Relaxed structures: PdPtGe

In PdPtGe, every Pt atom was replaced by Ru or Ir. Each began in the structure of PdPtGe, and the atoms and the lattice relaxed within its symmetry.

PdPtGe (P63mc), relaxed in vdW-DF3-opt1 (Quantum ESPRESSO):
{"group": "P6_3mc", "cell": {"a": 4.085, "c": 6.547}, "sites": [["Ge", "2b", "1/3", "2/3", 0.8521], ["Pd", "2a", 0, 0, 0.4996], ["Pt", "2b", "1/3", "2/3", 0.2382]]}

PdPtGe (P63mc), relaxed in r2SCAN+D3(BJ)-ATM (our DFT code):
{"group": "P6_3mc", "cell": {"a": 4.081, "c": 6.585}, "sites": [["Ge", "2b", "1/3", "2/3", 0.8531], ["Pd", "2a", 0, 0, 0.4994], ["Pt", "2b", "1/3", "2/3", 0.2374]]}

PdPtGe (P63mc), relaxed in MS1 (VASP):
{"group": "P6_3mc", "cell": {"a": 4.055, "c": 6.561}, "sites": [["Ge", "2b", "1/3", "2/3", 0.8546], ["Pd", "2a", 0, 0, 0.4987], ["Pt", "2b", "1/3", "2/3", 0.2367]]}

PdPtGe (P63mc), relaxed in HSE06 (our DFT code):
{"group": "P6_3mc", "cell": {"a": 4.101, "c": 6.509}, "sites": [["Ge", "2b", "1/3", "2/3", 0.85], ["Pd", "2a", 0, 0, 0.0005], ["Pt", "2b", "1/3", "2/3", 0.2394]]}

PdPtGe (P63mc), relaxed in HISS (our DFT code):
{"group": "P6_3mc", "cell": {"a": 4.09, "c": 6.471}, "sites": [["Ge", "2b", "1/3", "2/3", 0.849], ["Pd", "2a", 0, 0, 0.0011], ["Pt", "2b", "1/3", "2/3", 0.2398]]}

PdPtGe (P63mc), relaxed in optB88-vdW (CP2K):
{"group": "P6_3mc", "cell": {"a": 4.156, "c": 6.701}, "sites": [["Ge", "2b", "1/3", "2/3", 0.8519], ["Pd", "2a", 0, 0, 0.001], ["Pt", "2b", "1/3", "2/3", 0.237]]}

PdRuGe (P63/mmc), unstable to distortion according to a learned potential, relaxed in r2SCAN (our DFT code):
{"group": "P6_3/mmc", "cell": {"a": 4.279, "c": 5.409}, "sites": [["Ge", "2d", "1/3", "2/3", 0.75], ["Pd", "2a", 0, 0, 0], ["Ru", "2c", "1/3", "2/3", 0.25]]}

PdRuGe (P63/mmc), unstable to distortion according to a learned potential, relaxed in PBEsol (our DFT code):
{"group": "P6_3/mmc", "cell": {"a": 4.266, "c": 5.359}, "sites": [["Ge", "2d", "1/3", "2/3", 0.75], ["Pd", "2a", 0, 0, 0], ["Ru", "2c", "1/3", "2/3", 0.25]]}

PdRuGe (P63/mmc), unstable to distortion according to a learned potential, relaxed in vdW-DF3-opt1 (Quantum ESPRESSO):
{"group": "P6_3/mmc", "cell": {"a": 4.269, "c": 5.386}, "sites": [["Ge", "2d", "1/3", "2/3", 0.75], ["Pd", "2a", 0, 0, 0], ["Ru", "2c", "1/3", "2/3", 0.25]]}

PdRuGe (P63/mmc), unstable to distortion according to a learned potential, relaxed in r2SCAN+D3(BJ)-ATM (our DFT code):
{"group": "P6_3/mmc", "cell": {"a": 4.27, "c": 5.388}, "sites": [["Ge", "2d", "1/3", "2/3", 0.75], ["Pd", "2a", 0, 0, 0], ["Ru", "2c", "1/3", "2/3", 0.25]]}

PdRuGe (P63/mmc), unstable to distortion according to a learned potential, relaxed in MS1 (VASP):
{"group": "P6_3/mmc", "cell": {"a": 4.266, "c": 5.368}, "sites": [["Ge", "2d", "1/3", "2/3", 0.75], ["Pd", "2a", 0, 0, 0], ["Ru", "2c", "1/3", "2/3", 0.25]]}

PdRuGe (P63/mmc), unstable to distortion according to a learned potential, relaxed in HISS (our DFT code):
{"group": "P6_3/mmc", "cell": {"a": 4.238, "c": 5.378}, "sites": [["Ge", "2d", "1/3", "2/3", 0.75], ["Pd", "2a", 0, 0, 0], ["Ru", "2c", "1/3", "2/3", 0.25]]}

PdRuGe (P63/mmc), unstable to distortion according to a learned potential, relaxed in optB88-vdW (CP2K):
{"group": "P6_3/mmc", "cell": {"a": 4.341, "c": 5.518}, "sites": [["Ge", "2d", "1/3", "2/3", 0.75], ["Pd", "2a", 0, 0, 0], ["Ru", "2c", "1/3", "2/3", 0.25]]}

PdIrGe (P63mc), relaxed in PBEsol (our DFT code):
{"group": "P6_3mc", "cell": {"a": 4.164, "c": 5.939}, "sites": [["Ge", "2b", "1/3", "2/3", 0.8301], ["Ir", "2b", "1/3", "2/3", 0.2522], ["Pd", "2a", 0, 0, 0.0077]]}

PdIrGe (P63mc), relaxed in vdW-DF3-opt1 (Quantum ESPRESSO):
{"group": "P6_3mc", "cell": {"a": 4.143, "c": 6.059}, "sites": [["Ge", "2b", "1/3", "2/3", 0.8354], ["Ir", "2b", "1/3", "2/3", 0.249], ["Pd", "2a", 0, 0, 0.0054]]}

PdIrGe (P63mc), relaxed in r2SCAN+D3(BJ)-ATM (our DFT code):
{"group": "P6_3mc", "cell": {"a": 4.137, "c": 6.118}, "sites": [["Ge", "2b", "1/3", "2/3", 0.8382], ["Ir", "2b", "1/3", "2/3", 0.2471], ["Pd", "2a", 0, 0, 0.0046]]}

PdIrGe (P63mc), relaxed in MS1 (VASP):
{"group": "P6_3mc", "cell": {"a": 4.105, "c": 6.123}, "sites": [["Ge", "2b", "1/3", "2/3", 0.837], ["Ir", "2b", "1/3", "2/3", 0.2475], ["Pd", "2a", 0, 0, 0.0054]]}

PdIrGe (P63mc), relaxed in HSE06 (our DFT code):
{"group": "P6_3mc", "cell": {"a": 4.161, "c": 5.986}, "sites": [["Ge", "2b", "1/3", "2/3", 0.8317], ["Ir", "2b", "1/3", "2/3", 0.2505], ["Pd", "2a", 0, 0, 0.0077]]}

PdIrGe (P63mc), relaxed in HISS (our DFT code):
{"group": "P6_3mc", "cell": {"a": 4.145, "c": 5.964}, "sites": [["Ge", "2b", "1/3", "2/3", 0.8314], ["Ir", "2b", "1/3", "2/3", 0.2503], ["Pd", "2a", 0, 0, 0.0082]]}

PdIrGe (P63mc), relaxed in optB88-vdW (CP2K):
{"group": "P6_3mc", "cell": {"a": 4.201, "c": 6.218}, "sites": [["Ge", "2b", "1/3", "2/3", 0.8362], ["Ir", "2b", "1/3", "2/3", 0.2473], ["Pd", "2a", 0, 0, 0.0064]]}
